Relaxed structures: Sn2Si3C4Ge

Biaxial strain was applied to Sn2Si3C4Ge in the (0001) plane. Positive strain is tensile. Indices refer to the conventional cell of the ordered crystal (R3m). The atoms and the rest of the lattice relaxed, so that the only stress is the imposed one.

Sn2Si3C4Ge (R3m), relaxed in PBEsol (VASP):
{"group": "R3m", "cell": {"a": 3.417, "c": 42.701}, "sites": [["C", "3a", 0, 0, 0.0089], ["C", "3a", 0, 0, 0.1234], ["C", "3a", 0, 0, 0.3999], ["C", "3a", 0, 0, 0.8592], ["Ge", "3a", 0, 0, 0.6055], ["Si", "3a", 0, 0, 0.0797], ["Si", "3a", 0, 0, 0.3555], ["Si", "3a", 0, 0, 0.9647], ["Sn", "3a", 0, 0, 0.5446], ["Sn", "3a", 0, 0, 0.8085]]}

Sn2Si3C4Ge (R3m), -0.5% biaxial strain in the (0001) plane, relaxed in PBEsol (VASP):
{"group": "R3m", "cell": {"a": 3.4, "c": 42.782}, "sites": [["C", "3a", 0, 0, 0.1409], ["C", "3a", 0, 0, 0.6002], ["C", "3a", 0, 0, 0.8767], ["C", "3a", 0, 0, 0.991], ["Ge", "3a", 0, 0, 0.3946], ["Si", "3a", 0, 0, 0.0352], ["Si", "3a", 0, 0, 0.6445], ["Si", "3a", 0, 0, 0.9203], ["Sn", "3a", 0, 0, 0.1914], ["Sn", "3a", 0, 0, 0.4553]]}

Sn2Si3C4Ge (R3m), +0.5% biaxial strain in the (0001) plane, relaxed in PBEsol (VASP):
{"group": "R3m", "cell": {"a": 3.434, "c": 42.623}, "sites": [["C", "3a", 0, 0, 0.1407], ["C", "3a", 0, 0, 0.6001], ["C", "3a", 0, 0, 0.8765], ["C", "3a", 0, 0, 0.9911], ["Ge", "3a", 0, 0, 0.3944], ["Si", "3a", 0, 0, 0.0354], ["Si", "3a", 0, 0, 0.6445], ["Si", "3a", 0, 0, 0.9203], ["Sn", "3a", 0, 0, 0.1916], ["Sn", "3a", 0, 0, 0.4555]]}

Sn2Si3C4Ge (R3m), +1% biaxial strain in the (0001) plane, relaxed in PBEsol (VASP):
{"group": "R3m", "cell": {"a": 3.451, "c": 42.547}, "sites": [["C", "3a", 0, 0, 0.0089], ["C", "3a", 0, 0, 0.1236], ["C", "3a", 0, 0, 0.4], ["C", "3a", 0, 0, 0.8594], ["Ge", "3a", 0, 0, 0.6057], ["Si", "3a", 0, 0, 0.0797], ["Si", "3a", 0, 0, 0.3554], ["Si", "3a", 0, 0, 0.9645], ["Sn", "3a", 0, 0, 0.5445], ["Sn", "3a", 0, 0, 0.8084]]}

Sn2Si3C4Ge (R3m), +1% biaxial strain in the (0001) plane, other dimensions held, relaxed in PBEsol (VASP):
{"group": "R3m", "cell": {"a": 3.451, "c": 42.701}, "sites": [["C", "3a", 0, 0, 0.0089], ["C", "3a", 0, 0, 0.1236], ["C", "3a", 0, 0, 0.3999], ["C", "3a", 0, 0, 0.8593], ["Ge", "3a", 0, 0, 0.6057], ["Si", "3a", 0, 0, 0.0797], ["Si", "3a", 0, 0, 0.3555], ["Si", "3a", 0, 0, 0.9645], ["Sn", "3a", 0, 0, 0.5444], ["Sn", "3a", 0, 0, 0.8084]]}
